Relaxed structures: NbPSe

A uniaxial stress strained NbPSe along [010]. Positive strain is tensile. The atoms and the rest of the lattice relaxed, so that the only stress is the imposed one.

NbPSe (Immm), +1% uniaxial strain along [010], relaxed in PBEsol:
{"group": "Immm", "cell": {"a": 3.418, "b": 4.854, "c": 12.367}, "sites": [["Nb", "4j", 0, 0.5, 0.1166], ["P", "4h", 0, 0.2637, 0.5], ["Se", "4i", 0, 0, 0.2115]]}

NbPSe (Immm), +2% uniaxial strain along [010], relaxed in PBEsol:
{"group": "Immm", "cell": {"a": 3.409, "b": 4.902, "c": 12.335}, "sites": [["Nb", "4j", 0, 0.5, 0.117], ["P", "4h", 0, 0.262, 0.5], ["Se", "4i", 0, 0, 0.2109]]}

NbPSe (Immm), +3% uniaxial strain along [010], relaxed in PBEsol:
{"group": "Immm", "cell": {"a": 3.403, "b": 4.95, "c": 12.296}, "sites": [["Nb", "4j", 0, 0.5, 0.1176], ["P", "4h", 0, 0.259, 0.5], ["Se", "4i", 0, 0, 0.2103]]}

NbPSe (Immm), +3% uniaxial strain along [010], other dimensions held, relaxed in PBEsol:
{"group": "Immm", "cell": {"a": 3.429, "b": 4.95, "c": 12.397}, "sites": [["Nb", "4j", 0, 0.5, 0.1172], ["P", "4h", 0, 0.258, 0.5], ["Se", "4i", 0, 0, 0.2111]]}
